Crystal record: BaPbSn2O6 (Pm)

BaPbSn2O6 was modelled from BaPbTi2O6 (Pm; itself made from BaTiO3 by substitution) by replacing Ti by Sn.

Method
The geometry is from PBEsol (VASP, 520 eV cutoff) under symmetry constraints. Values from the machine-learned potential MACE-MPA-0 follow a separate relaxation.

Computing times, on virtual CPUs of a shared server
Method | k-points | One run
PBEsol (VASP) | 8×6×6 | 3 min on 4 CPUs
MACE-MPA-0 | n/a | under 1 s on 1 CPU
One run is the wall time to compute the 10-atom cell from scratch, at fixed geometry with those k-points, plus any analysis of its bands, orbitals and charges, which differs between methods.

Spin-orbit coupling is left out of the properties listed below, though the crystal holds Pb.

Properties
Property | PBEsol | MACE-MPA-0
Band gap (eV) | 0.97 | n/a
Formation energy (eV/atom) | −1.891 | −1.924
Volume per atom (Å³) | 13.97 | 14.49
Harmonic-mean electron mass (m_e) | 0.220 | n/a
Harmonic-mean hole mass (m_e) | 1.24 | n/a

In PBEsol the gap is indirect; the valence edge is mainly O p; the conduction edge is mainly Sn s.

Stability
At 0 K, MACE-MPA-0 finds it unstable, with imaginary vibration at the zone centre (down to 43i cm⁻¹).

Structure
Monoclinic, Pm (No. 6), with a = 4.119 Å, b = 5.816 Å, c = 5.832 Å, β = 90.3°
O 2c (0.476, 0.257, 0.262), 1a (0.993, 0, 0.498), 2c (0.480, 0.242, 0.765), 1b (0.994, 1/2, 0.037)
Sn 1a (0.498, 0, 0.507), 1b (0.498, 1/2, 0.997)
Ba 1a (0.994, 0, 0.003)
Pb 1b (0.052, 1/2, 0.462)

Sn has 6 O at 2.02 to 2.10 Å; Pb has 3 O at 2.49 to 2.54 Å.